Tetragonal KBiSn2O6 from first principles

KBiSn2O6 was built from NaBiTi2O6 (Cmm2) by replacing Na by K, then replacing Ti by Sn.

Method
r2SCAN: meta-GGA DFT (our DFT code), gave the structure
HSE06: hybrid DFT (our DFT code), relaxed for itself
PBEsol: plane-wave DFT (our DFT code), relaxed for itself

Computing times, on virtual CPUs of a shared AMD EPYC server
Method | k-points | One run
r2SCAN (our DFT code) | 6×6×8 | 72 s on 1 CPU
PBEsol (our DFT code) | 6×6×8 | 51 s on 1 CPU
TPSS (VASP) | 6×6×8 | not given
HSE06 (our DFT code) | 6×6×8 | 58 s on 6 CPUs
One run is the wall time to compute the 10-atom cell from scratch, at fixed geometry with those k-points, plus any analysis of its bands, orbitals and charges, which differs between methods.

A machine-learned potential finds that this structure, once disturbed, distorts and gains at least 26 meV per atom. Spin-orbit coupling is left out of the properties listed below, though the crystal holds Bi.

Structure
The crystal is tetragonal (P4mm). Its primitive cell in POSCAR format:
KBiSn2O6
1.0
4.1097 -4.1097 0
4.1097 4.1097 0
0 0 4.05
O K Sn Bi
6 1 2 1
Direct
0 0.5 0.914
0.5 0 0.914
0.2681 0.2681 0.3795
0.7319 0.7319 0.3795
0.7319 0.2681 0.3795
0.2681 0.7319 0.3795
0 0 0.916
0 0.5 0.4235
0.5 0 0.4235
0.5 0.5 0.0608

Sn has 6 O at 1.99 to 2.07 Å; Bi has 4 O at 2.30 Å.

Properties
Property | r2SCAN | HSE06 | PBEsol
Band gap (eV) | 1.89 | 2.90 | 1.08
Formation energy (eV/atom) | −1.682 | −1.487 | −1.572
Volume per atom (Å³) | 13.68 | 13.65 | 13.71
Harmonic-mean electron mass (m_e) | 0.283 | 0.281 | 0.264
Highest TO phonon at Γ (cm⁻¹) | 758 | 763 | 737

In r2SCAN the gap is indirect; the valence edge is mainly O p; the conduction edge is mainly Sn s and O s. The machine-learned potential MACE-MPA-0 has no result, as it relaxes the parent to another structure.

Stability
At 0 K, r2SCAN finds it unstable, with imaginary vibration at the zone centre (down to 54i cm⁻¹).